Relaxed structures: CdZn4S4Se

In CdZn4S4Se, every Cd atom was replaced by Mg, Hg or Pb. Each began in the structure of CdZn4S4Se, and the atoms and the lattice relaxed within its symmetry.

MgZn4S4Se (R3m), relaxed in PBEsol (VASP):
{"group": "R3m", "cell": {"a": 3.865, "c": 47.533}, "sites": [["Mg", "3a", 0, 0, 0.2657], ["S", "3a", 0, 0, 0.3173], ["S", "3a", 0, 0, 0.5162], ["S", "3a", 0, 0, 0.785], ["S", "3a", 0, 0, 0.9138], ["Se", "3a", 0, 0, 0.0508], ["Zn", "3a", 0, 0, 0.4672], ["Zn", "3a", 0, 0, 0.7363], ["Zn", "3a", 0, 0, 0.8649], ["Zn", "3a", 0, 0, 0.9995]]}

PbZn4S4Se (R3m), held on the lattice of CdZn4S4Se, relaxed in PBEsol (VASP):
{"group": "R3m", "cell": {"a": 3.885, "c": 48.006}, "sites": [["Pb", "3a", 0, 0, 0.7323], ["S", "3a", 0, 0, 0.0961], ["S", "3a", 0, 0, 0.2146], ["S", "3a", 0, 0, 0.4881], ["S", "3a", 0, 0, 0.6723], ["Se", "3a", 0, 0, 0.9442], ["Zn", "3a", 0, 0, 0.1436], ["Zn", "3a", 0, 0, 0.2621], ["Zn", "3a", 0, 0, 0.5359], ["Zn", "3a", 0, 0, 0.994]]}
